Relaxed structures: ZrTiSi4

A uniaxial stress strained ZrTiSi4 along [100]. Positive strain is tensile. Indices refer to the conventional cell of the ordered crystal (F222). The atoms and the rest of the lattice relaxed, so that the only stress is the imposed one.

ZrTiSi4 (F222), relaxed in SCAN (VASP):
{"group": "F222", "cell": {"a": 4.952, "b": 8.502, "c": 8.725}, "sites": [["Si", "8f", 0, 0.161, 0], ["Si", "8i", 0.25, 0.0927, 0.25], ["Ti", "4d", 0.25, 0.25, 0.75], ["Zr", "4b", 0, 0, 0.5]]}

ZrTiSi4 (F222), -2.4% uniaxial strain along [100], relaxed in PBE (VASP):
{"group": "F222", "cell": {"a": 4.851, "b": 8.543, "c": 8.831}, "sites": [["Si", "8f", 0, 0.1614, 0], ["Si", "8i", 0.25, 0.0941, 0.25], ["Ti", "4d", 0.25, 0.25, 0.75], ["Zr", "4b", 0, 0, 0.5]]}

ZrTiSi4 (F222), -1.2% uniaxial strain along [100], relaxed in PBE (VASP):
{"group": "F222", "cell": {"a": 4.911, "b": 8.527, "c": 8.81}, "sites": [["Si", "8f", 0, 0.1608, 0], ["Si", "8i", 0.25, 0.0938, 0.25], ["Ti", "4d", 0.25, 0.25, 0.75], ["Zr", "4b", 0, 0, 0.5]]}

ZrTiSi4 (F222), +1.2% uniaxial strain along [100], relaxed in PBE (VASP):
{"group": "F222", "cell": {"a": 5.03, "b": 8.501, "c": 8.772}, "sites": [["Si", "8f", 0, 0.1599, 0], ["Si", "8i", 0.25, 0.0932, 0.25], ["Ti", "4d", 0.25, 0.25, 0.75], ["Zr", "4b", 0, 0, 0.5]]}

ZrTiSi4 (F222), +2.4% uniaxial strain along [100], relaxed in PBE (VASP):
{"group": "F222", "cell": {"a": 5.09, "b": 8.49, "c": 8.753}, "sites": [["Si", "8f", 0, 0.1596, 0], ["Si", "8i", 0.25, 0.0928, 0.25], ["Ti", "4d", 0.25, 0.25, 0.75], ["Zr", "4b", 0, 0, 0.5]]}

ZrTiSi4 (F222), +2.4% uniaxial strain along [100], relaxed in SCAN (VASP):
{"group": "F222", "cell": {"a": 5.071, "b": 8.48, "c": 8.689}, "sites": [["Si", "8f", 0, 0.1606, 0], ["Si", "8i", 0.25, 0.0919, 0.25], ["Ti", "4d", 0.25, 0.25, 0.75], ["Zr", "4b", 0, 0, 0.5]]}

ZrTiSi4 (F222), +2.4% uniaxial strain along [100], other dimensions held, relaxed in PBE (VASP):
{"group": "F222", "cell": {"a": 5.09, "b": 8.513, "c": 8.791}, "sites": [["Si", "8f", 0, 0.1596, 0], ["Si", "8i", 0.25, 0.093, 0.25], ["Ti", "4d", 0.25, 0.25, 0.75], ["Zr", "4b", 0, 0, 0.5]]}
